Relaxed structures: BaNiO2

The amount of Ir in BaNiO2 was varied, by putting it in place of one Ni atom in cells of 32 and 16 atoms. In each cell the atoms and the lattice relaxed.

Ir substituting for Ni in BaNiO2 (Cmcm), 12.5% Ir, spin-polarized, relaxed in r2SCAN:
{"group": "C2/m", "cell": {"a": 9.589, "b": 11.423, "c": 10.428, "beta": 117.2}, "sites": [["Ba", "4i", 0.0489, 0, 0.3465], ["Ba", "4i", 0.049, 0.5, 0.3469], ["Ba", "8j", 0.2036, 0.2491, 0.1562], ["Ir", "2a", 0, 0, 0], ["Ni", "2b", 0, 0.5, 0], ["Ni", "4f", 0.25, 0.25, 0.5], ["Ni", "4h", 0, 0.2498, 0.5], ["Ni", "4i", 0.2423, 0.5, 0.9994], ["O", "8j", 0.0799, 0.3905, 0.9177], ["O", "8j", 0.0999, 0.1129, 0.9131], ["O", "8j", 0.1636, 0.3592, 0.5783], ["O", "8j", 0.1645, 0.1409, 0.579]]}

Ir substituting for Ni in BaNiO2 (Cmcm), 12.5% Ir, spin-polarized, relaxed in PBEsol (doubtful):
{"group": "C2/m", "cell": {"a": 9.525, "b": 11.264, "c": 10.34, "beta": 117.14}, "sites": [["Ba", "4i", 0.0486, 0, 0.3455], ["Ba", "4i", 0.0498, 0.5, 0.3472], ["Ba", "8j", 0.2043, 0.2494, 0.156], ["Ir", "2a", 0, 0, 0], ["Ni", "2b", 0, 0.5, 0], ["Ni", "4f", 0.25, 0.25, 0.5], ["Ni", "4h", 0, 0.2496, 0.5], ["Ni", "4i", 0.2409, 0.5, 0.998], ["O", "8j", 0.0781, 0.3892, 0.9153], ["O", "8j", 0.0999, 0.1137, 0.913], ["O", "8j", 0.1642, 0.3599, 0.5798], ["O", "8j", 0.165, 0.1398, 0.5801]]}

Ir substituting for Ni in BaNiO2 (Cmcm), 25% Ir, relaxed in r2SCAN:
{"group": "C2/m", "cell": {"a": 13.338, "b": 5.716, "c": 9.32, "beta": 133.89}, "sites": [["Ba", "4i", 0.1221, 0.5, 0.2793], ["Ba", "4i", 0.13, 0, 0.7815], ["Ir", "2d", 0, 0.5, 0.5], ["Ni", "2a", 0, 0, 0], ["Ni", "4i", 0.2423, 0, 0.2411], ["O", "8j", 0.1216, 0.218, 0.0378], ["O", "8j", 0.144, 0.275, 0.5582]]}

Ir substituting for Ni in BaNiO2 (Cmcm), 25% Ir, relaxed in PBEsol:
{"group": "C2/m", "cell": {"a": 13.218, "b": 5.64, "c": 9.234, "beta": 133.57}, "sites": [["Ba", "4i", 0.1223, 0.5, 0.2797], ["Ba", "4i", 0.1313, 0, 0.7827], ["Ir", "2d", 0, 0.5, 0.5], ["Ni", "2a", 0, 0, 0], ["Ni", "4i", 0.2424, 0, 0.2399], ["O", "8j", 0.1216, 0.2203, 0.0367], ["O", "8j", 0.1437, 0.2733, 0.5576]]}
